Pb8S2TeSe5 (I4/mmm)

Pb8S2TeSe5 was derived from Pb4STe3 (P4/mmm) by replacing 83.3% of the Te by Se in an ordered pattern.

How was it computed?
We optimised the atoms and lattice with plane-wave HSE06 in VASP, keeping the symmetry. For comparison we relaxed it with r2SCAN (VASP).

Computing times, on virtual CPUs of a shared AMD EPYC server
Method | k-points | One run
HSE06 (VASP) | 2×2×2 | 5.2 min on 16 CPUs
r2SCAN (VASP) | 4×4×4 | 4 min on 8 CPUs
MS1 (VASP) | 4×4×4 | 8.6 min on 2 CPUs
r2SCANh (VASP) | 2×2×2 | 2.8 min on 16 CPUs
One run is the wall time to compute the 16-atom cell from scratch, at fixed geometry with those k-points, plus any analysis of its bands, orbitals and charges, which differs between methods. Semilocal runs correct the energies, forces and stresses of HSE06 (VASP) for a coarse k-mesh, and a single run's time leaves them out.

Spin-orbit coupling is left out of the properties listed below, though the crystal holds Pb and Te. The formation energy's elemental references include the S8 molecule. The HSE06 k-mesh is coarse, which can put its gap about 0.1 eV off.

Where are the atoms?
The crystal is tetragonal (I4/mmm). Its primitive cell in extended XYZ format, in Å:
16
Lattice="0 0 6.1864 0 -6.1864 0 12.2878 3.0932 -3.0932" pbc="T T T"
S 6.189 -3.093 0
S 6.099 0 3.093
Te 0 -3.093 0
Se 0 0 3.093
Se 3.098 0 0
Se 3.098 -3.093 3.093
Se 9.19 0 0
Se 9.19 -3.093 3.093
Pb 0 0 0
Pb 0 -3.093 3.093
Pb 6.144 0 0
Pb 6.144 -3.093 3.093
Pb 3.254 -3.093 0
Pb 3.098 0 3.093
Pb 9.189 -3.093 0
Pb 9.034 0 3.093

What is known of its stability?
At 0 K, the machine-learned potential MACE-MPA-0 finds it unstable, with imaginary vibration at the zone centre (down to 60i cm⁻¹). Its HSE06 energy of mixing from Pb4STe3 and Pb4SSe3 in the P4/mmm structure is +8 meV/atom.

What does the calculation predict?
Property | Method and value
Band gap (eV) | HSE06 gives 0.72, r2SCAN gives 0.52
Formation energy (eV/atom) | HSE06 gives −0.554, r2SCAN gives −0.634
Volume per atom (Å³) | HSE06 gives 29.39, r2SCAN gives 29.54
Harmonic-mean electron mass (m_e) | r2SCAN gives 0.161

In HSE06 the gap is direct in this ordered cell; the valence edge is mainly Pb s, Te p and Se p; the conduction edge is mainly Pb p and Se s. PBEsol in the program VASP disagrees on the band gap, giving 0.07 eV. The tight-binding model GFN1-xTB disagrees on the volume per atom, giving 25.85 Å³.